Relaxed structures: W2Mo3S2Se8

The amount of Ta in a sheet of W2Mo3S2Se8 was varied, by putting it in place of one W atom (next to 6 Se) in cells of 45 and 30 atoms. In each cell the atoms and the in-plane lattice relaxed.

A sheet of W2Mo3S2Se8, relaxed in r2SCAN:
15
Lattice="14.3232 0 0 -0.3777 3.2677 0 0 0 16.5497" pbc="T T F"
Se 7.525 0.87 6.514
Se 13.244 1.531 6.639
Se 4.465 2.172 6.623
Se 10.207 2.836 6.567
S 1.872 0.216 6.844
Mo 9.398 1.086 8.205
Mo 6.423 2.398 8.209
Mo 3.76 0.435 8.32
W 12.055 3.049 8.282
W 0.777 1.745 8.351
S 7.54 0.872 9.703
Se 4.591 2.186 9.944
Se 10.12 2.825 9.894
Se 1.902 0.22 10.037
Se 13.162 1.521 9.968

A sheet of W2Mo3S2Se8, relaxed in r2SCAN+D3(BJ)-ATM:
15
Lattice="14.2687 -0.0001 0 -0.3763 3.2554 0 0 0 16.5497" pbc="T T F"
Se 7.496 0.867 6.513
Se 13.194 1.525 6.636
Se 4.448 2.164 6.621
Se 10.167 2.825 6.565
S 1.866 0.216 6.841
Mo 9.362 1.082 8.206
Mo 6.398 2.389 8.21
Mo 3.747 0.433 8.319
W 12.009 3.038 8.281
W 0.774 1.739 8.35
S 7.511 0.868 9.706
Se 4.574 2.178 9.946
Se 10.08 2.815 9.897
Se 1.895 0.219 10.039
Se 13.112 1.516 9.971

A sheet of W2Mo3S2Se8, relaxed in HSE06:
15
Lattice="14.1803 -0.0004 0 -0.3741 3.236 0 0 0 16.5497" pbc="T T F"
Se 7.449 0.861 6.522
Se 13.111 1.516 6.637
Se 4.422 2.151 6.627
Se 10.099 2.807 6.571
S 1.86 0.215 6.842
Mo 9.301 1.075 8.207
Mo 6.358 2.375 8.211
Mo 3.728 0.431 8.318
W 0.771 1.729 8.349
W 11.933 3.019 8.282
S 7.463 0.863 9.702
Se 4.547 2.165 9.94
Se 10.012 2.797 9.892
Se 1.889 0.218 10.032
Se 13.031 1.506 9.969

Ta substituting for W (next to 6 Se) in a sheet of W2Mo3S2Se8, 16.7% Ta, relaxed in r2SCAN:
45
Lattice="1.1358 -9.8254 0 13.5949 6.5499 0 0 0 16.5497" pbc="T T F"
Se 8.284 -5.677 6.511
Se 7.916 -2.404 6.515
Se 7.528 0.867 6.511
Se 10.19 2.837 6.545
Se 5.612 -7.649 6.624
Se 5.228 -4.373 6.624
Se 10.985 -3.71 6.572
Se 13.657 -1.74 6.637
Se 4.85 -1.1 6.624
Se 10.606 -0.432 6.572
Se 13.294 1.511 6.626
Se 12.909 4.836 6.626
S 2.645 -6.339 6.841
S 2.256 -3.058 6.848
S 1.886 0.225 6.841
Mo 10.152 -5.458 8.203
Mo 7.187 -4.147 8.209
Mo 9.793 -2.187 8.204
Mo 6.808 -0.873 8.209
Mo 9.396 1.08 8.203
Mo 6.433 2.403 8.209
Mo 4.529 -6.116 8.321
W 12.841 -3.48 8.281
Mo 4.144 -2.84 8.321
W 12.466 -0.232 8.281
Mo 3.771 0.438 8.321
Ta 12.068 3.055 8.279
W 1.921 -8.075 8.353
W 1.558 -4.811 8.352
W 1.177 -1.511 8.352
S 8.301 -5.674 9.706
S 7.932 -2.402 9.701
S 7.544 0.868 9.706
Se 5.356 -4.358 9.944
Se 10.898 -3.721 9.888
Se 4.977 -1.085 9.944
Se 10.519 -0.442 9.888
Se 4.603 2.192 9.945
Se 10.101 2.827 9.911
Se 2.674 -6.334 10.042
Se 2.285 -3.055 10.037
Se 13.574 -1.75 9.972
Se 1.915 0.227 10.042
Se 13.21 1.503 9.982
Se 12.826 4.826 9.982

Ta substituting for W (next to 6 Se) in a sheet of W2Mo3S2Se8, 16.7% Ta, relaxed in PBEsol:
45
Lattice="1.1198 -9.6869 0 13.3998 6.4571 0 0 0 16.5497" pbc="T T F"
Se 8.165 -5.597 6.507
Se 7.802 -2.37 6.511
Se 7.419 0.854 6.507
Se 10.039 2.796 6.538
Se 5.532 -7.541 6.614
Se 5.154 -4.312 6.614
Se 10.824 -3.659 6.565
Se 13.461 -1.716 6.625
Se 4.781 -1.084 6.614
Se 10.45 -0.426 6.565
Se 13.103 1.49 6.613
Se 12.724 4.768 6.613
S 2.611 -6.248 6.827
S 2.228 -3.015 6.835
S 1.864 0.221 6.827
Mo 10.005 -5.384 8.206
Mo 7.082 -4.088 8.212
Mo 9.652 -2.156 8.207
Mo 6.709 -0.862 8.212
Mo 9.259 1.066 8.206
Mo 6.339 2.369 8.213
W 1.897 -7.961 8.349
Mo 4.467 -6.03 8.318
W 1.535 -4.742 8.348
W 12.657 -3.432 8.282
Mo 4.088 -2.799 8.318
W 1.159 -1.491 8.348
W 12.287 -0.229 8.282
Mo 3.72 0.432 8.318
Ta 11.897 3.011 8.28
S 8.178 -5.594 9.716
S 7.815 -2.369 9.711
S 7.433 0.855 9.716
Se 10.737 -3.67 9.899
Se 10.363 -0.435 9.899
Se 9.951 2.786 9.922
Se 2.642 -6.243 10.047
Se 5.279 -4.297 9.953
Se 2.258 -3.011 10.042
Se 13.381 -1.725 9.983
Se 4.906 -1.07 9.953
Se 1.894 0.223 10.047
Se 13.022 1.481 9.994
Se 4.537 2.16 9.954
Se 12.643 4.758 9.994

Ta substituting for W (next to 6 Se) in a sheet of W2Mo3S2Se8, 16.7% Ta, relaxed in r2SCAN+D3(BJ)-ATM:
45
Lattice="1.1316 -9.7891 0 13.5434 6.5255 0 0 0 16.5497" pbc="T T F"
Se 8.253 -5.656 6.51
Se 7.885 -2.395 6.514
Se 7.499 0.863 6.51
Se 10.15 2.827 6.543
Se 5.59 -7.62 6.622
Se 5.208 -4.357 6.622
Se 10.943 -3.696 6.57
Se 13.606 -1.734 6.635
Se 4.831 -1.096 6.622
Se 10.566 -0.431 6.57
Se 13.243 1.506 6.624
Se 12.861 4.818 6.624
S 2.636 -6.315 6.838
S 2.249 -3.047 6.846
S 1.88 0.224 6.838
Mo 10.114 -5.438 8.204
Mo 7.159 -4.132 8.209
Mo 9.756 -2.179 8.205
Mo 6.782 -0.87 8.209
Mo 9.361 1.076 8.204
Mo 6.408 2.394 8.21
Mo 4.513 -6.094 8.32
W 12.792 -3.468 8.281
Mo 4.13 -2.829 8.321
W 12.418 -0.231 8.281
Mo 3.758 0.436 8.32
Ta 12.022 3.043 8.279
W 1.915 -8.045 8.353
W 1.552 -4.793 8.352
W 1.172 -1.505 8.352
S 8.269 -5.653 9.708
S 7.901 -2.393 9.703
S 7.516 0.864 9.708
Se 5.336 -4.342 9.947
Se 10.856 -3.707 9.89
Se 4.959 -1.081 9.947
Se 10.478 -0.44 9.89
Se 4.586 2.183 9.947
Se 10.061 2.816 9.913
Se 2.665 -6.31 10.043
Se 2.278 -3.043 10.037
Se 13.522 -1.744 9.973
Se 1.909 0.226 10.043
Se 13.16 1.498 9.983
Se 12.777 4.807 9.983

Ta substituting for W (next to 6 Se) in a sheet of W2Mo3S2Se8, 16.7% Ta, relaxed in HSE06:
45
Lattice="1.125 -9.7324 0 13.4688 6.4882 0 0 0 16.5497" pbc="T T F"
Se 8.204 -5.623 6.52
Se 7.842 -2.381 6.525
Se 7.455 0.858 6.52
Se 5.562 -7.576 6.628
Se 5.181 -4.331 6.628
Se 10.876 -3.676 6.576
Se 13.531 -1.723 6.634
Se 4.806 -1.089 6.628
Se 10.501 -0.428 6.576
Se 13.172 1.494 6.627
Se 10.083 2.809 6.552
Se 12.79 4.795 6.627
S 2.628 -6.277 6.841
S 2.244 -3.028 6.844
S 1.877 0.222 6.841
Mo 10.05 -5.404 8.206
Mo 7.117 -4.107 8.21
Mo 9.702 -2.166 8.207
Mo 6.742 -0.866 8.21
Mo 9.302 1.066 8.206
Mo 6.372 2.38 8.212
Mo 4.493 -6.058 8.319
W 1.547 -4.761 8.35
W 12.718 -3.442 8.281
Mo 4.11 -2.812 8.319
W 1.17 -1.5 8.35
W 12.348 -0.235 8.281
Mo 3.742 0.435 8.319
Ta 11.955 3.026 8.28
W 1.905 -7.999 8.35
S 8.219 -5.619 9.703
S 7.856 -2.379 9.697
S 7.47 0.858 9.703
Se 5.307 -4.317 9.939
Se 10.79 -3.686 9.886
Se 4.933 -1.075 9.939
Se 10.415 -0.438 9.886
Se 4.562 2.171 9.94
Se 9.997 2.799 9.907
Se 2.657 -6.272 10.034
Se 2.273 -3.025 10.033
Se 13.449 -1.733 9.973
Se 1.906 0.225 10.034
Se 13.09 1.485 9.98
Se 12.708 4.785 9.98

Ta substituting for W (next to 6 Se) in a sheet of W2Mo3S2Se8, 25% Ta, relaxed in r2SCAN:
30
Lattice="14.3919 -0.0068 0 -0.7622 6.5713 0 0 0 16.5497" pbc="T T F"
Se 7.543 0.866 6.515
Se 7.165 4.161 6.518
Se 13.33 1.516 6.638
Se 4.488 2.184 6.628
Se 10.207 2.839 6.553
Se 12.949 4.838 6.633
Se 4.101 5.465 6.625
Se 9.871 6.134 6.577
S 1.908 0.221 6.844
S 1.506 3.502 6.856
Mo 9.417 1.073 8.204
Mo 6.449 2.408 8.21
Mo 9.043 4.383 8.205
Mo 6.056 5.693 8.209
Mo 3.788 0.435 8.322
Ta 12.092 3.063 8.278
Mo 3.398 3.721 8.321
W 11.742 6.339 8.281
W 0.81 1.738 8.351
W 0.425 5.063 8.35
S 7.56 0.867 9.7
S 7.182 4.164 9.697
Se 4.614 2.199 9.942
Se 10.124 2.829 9.905
Se 4.228 5.48 9.945
Se 9.788 6.123 9.883
Se 1.935 0.224 10.042
Se 13.25 1.506 9.968
Se 1.534 3.506 10.03
Se 12.869 4.829 9.973

Ta substituting for W (next to 6 Se) in a sheet of W2Mo3S2Se8, 25% Ta, relaxed in PBEsol:
30
Lattice="14.1694 0.0004 0 -0.7472 6.4588 0 0 0 16.5497" pbc="T T F"
Se 7.429 0.855 6.507
Se 10.052 2.797 6.538
Se 7.056 4.091 6.509
Se 13.128 1.498 6.616
Se 4.42 2.148 6.615
Se 12.752 4.763 6.614
Se 4.041 5.375 6.612
Se 9.72 6.032 6.567
S 1.88 0.218 6.817
S 1.486 3.444 6.838
Mo 9.273 1.065 8.207
Mo 6.349 2.369 8.213
Mo 8.902 4.307 8.207
Mo 5.967 5.599 8.212
Mo 3.728 0.43 8.319
W 0.797 1.708 8.349
Ta 11.91 3.014 8.28
Mo 3.351 3.66 8.318
W 0.418 4.978 8.349
W 11.557 6.241 8.281
S 7.443 0.856 9.716
S 7.07 4.094 9.714
Se 9.964 2.787 9.923
Se 9.634 6.022 9.897
Se 13.047 1.489 9.991
Se 4.544 2.163 9.953
Se 1.517 3.448 10.038
Se 12.67 4.754 9.993
Se 4.167 5.389 9.955
Se 1.909 0.221 10.056

Ta substituting for W (next to 6 Se) in a sheet of W2Mo3S2Se8, 25% Ta, relaxed in r2SCAN+D3(BJ)-ATM:
30
Lattice="14.3326 -0.0053 0 -0.7584 6.5423 0 0 0 16.5497" pbc="T T F"
Se 7.512 0.863 6.513
Se 10.167 2.828 6.548
Se 7.137 4.143 6.516
Se 13.276 1.511 6.635
Se 4.469 2.175 6.626
Se 12.897 4.818 6.628
Se 4.085 5.442 6.622
Se 9.831 6.107 6.574
S 1.9 0.22 6.838
S 1.5 3.487 6.852
Mo 9.379 1.071 8.205
Mo 6.422 2.398 8.21
Mo 9.006 4.364 8.205
Mo 6.032 5.669 8.21
Mo 3.773 0.433 8.321
Ta 12.041 3.051 8.278
Mo 3.385 3.706 8.321
W 11.692 6.311 8.281
W 0.807 1.73 8.351
W 0.422 5.041 8.351
S 7.529 0.864 9.704
S 7.153 4.146 9.701
Se 4.596 2.19 9.944
Se 10.082 2.818 9.91
Se 4.213 5.456 9.948
Se 9.746 6.097 9.886
Se 1.928 0.223 10.045
Se 13.194 1.501 9.971
Se 1.528 3.491 10.032
Se 12.815 4.808 9.978

Ta substituting for W (next to 6 Se) in a sheet of W2Mo3S2Se8, 25% Ta, relaxed in HSE06:
30
Lattice="14.2245 -0.0048 0 -0.7525 6.5019 0 0 0 16.5497" pbc="T T F"
Se 7.463 0.857 6.523
Se 10.078 2.811 6.526
Se 7.087 4.116 6.525
Se 13.176 1.502 6.641
Se 4.442 2.162 6.632
Se 12.794 4.791 6.643
Se 4.059 5.409 6.628
Se 9.745 6.067 6.566
S 1.901 0.22 6.825
S 1.488 3.466 6.853
Mo 9.322 1.063 8.205
Mo 6.38 2.382 8.212
Mo 8.944 4.34 8.205
Mo 5.991 5.634 8.211
Mo 3.749 0.432 8.321
W 0.816 1.702 8.35
Ta 11.901 3.019 8.277
Mo 3.364 3.684 8.319
W 0.432 5.032 8.35
W 11.575 6.281 8.28
S 7.48 0.858 9.701
S 7.103 4.119 9.7
Se 4.568 2.178 9.938
Se 9.99 2.8 9.931
Se 4.186 5.422 9.941
Se 9.657 6.057 9.893
Se 13.095 1.492 9.965
Se 1.518 3.47 10.023
Se 12.713 4.783 9.963
Se 1.928 0.223 10.053
